Computed properties of Au3TeO3F3 (R3)

This crystal was modelled from Ag3SeO3F3 (R3) by replacing Se by Te, then replacing Ag by Au.

The geometry is from r2SCAN (our DFT code, 500 eV cutoff) under symmetry constraints. Values from the hybrid HSE06 (our DFT code) and PBEsol (our DFT code) follow a separate relaxation.

Computing times, on virtual CPUs of a shared AMD EPYC server
Method | k-points | One run
r2SCAN (our DFT code) | 6×6×6 | 94 s on 1 CPU
r2SCAN (VASP) | 6×6×6 | not given
PBEsol (our DFT code) | 6×6×6 | 54 s on 1 CPU
r2SCAN-L (VASP) | 6×6×6 | not given
r2SCAN+rVV10 (our DFT code) | 6×6×6 | 51 s on 1 CPU
HSE06 (our DFT code) | 6×6×6 | 2.8 min on 6 CPUs
CAM-B3LYP (VASP) | 3×3×3 | not given
HSE06 (VASP) | 6×6×6 | not given
One run is the wall time to compute the 10-atom cell from scratch, at fixed geometry with those k-points, plus any analysis of its bands, orbitals and charges, which differs between methods. HSE06 (VASP) takes its exact exchange from every second k-point along each axis. Semilocal runs correct the energies, forces and stresses of CAM-B3LYP (VASP) for a coarse k-mesh, and a single run's time leaves them out.

An atom moved by 1.3 Å as the cell relaxed, so its bonds may not be those that it was built with. A machine-learned potential finds that this structure, once disturbed, distorts and gains at least 176 meV per atom.

{"space_group": "R3 (No. 146, hexagonal axes)", "abc_angstrom": [6.079, 6.079, 15.273], "angles": [90, 90, 120], "sites": [["O", "9b", 0.0033, 0.2741, 0.2196], ["F", "9b", 0.3035, 0.4134, 0.031], ["Te", "3a", 0, 0, 0.2801], ["Au", "3a", 0, 0, 0.8999], ["Au", "3a", 0, 0, 0.7269], ["Au", "3a", 0, 0, 0.5505]]}

Formation energy (eV/atom): r2SCAN gives −0.641, HSE06 gives −0.539, PBEsol gives −0.535
Volume per atom (Å³): r2SCAN gives 16.29, HSE06 gives 17.51, PBEsol gives 16.59
Highest TO phonon at Γ (cm⁻¹): HSE06 gives 678, PBEsol gives 513

It has no band gap in r2SCAN. It has none in HSE06 either. CAM-B3LYP typically makes a semiconductor's gap 2.5 eV too wide. The hybrid CAM-B3LYP in the program VASP disagrees on the band gap, giving 3.01 eV. The machine-learned potential SevenNet-0 disagrees on the volume per atom, giving 19.11 Å³.

At 0 K, PBEsol finds it unstable, with imaginary vibration at the zone centre (down to 121i cm⁻¹).